Relaxed structures: Bi2O2Se

In Bi2O2Se, a fraction x of the Se atoms was replaced by Te. Every composition used one cell of 10 atoms with 2 of these sites, and the atoms and the lattice relaxed.

Bi4O4TeSe (Cmmm), relaxed in r2SCAN (VASP):
{"group": "Cmmm", "cell": {"a": 5.582, "b": 12.563, "c": 5.583}, "sites": [["Bi", "4i", 0, 0.3492, 0], ["Bi", "4j", 0, 0.151, 0.5], ["O", "8m", 0.25, 0.25, 0.2506], ["Se", "2c", 0, 0.5, 0.5], ["Te", "2a", 0, 0, 0]]}
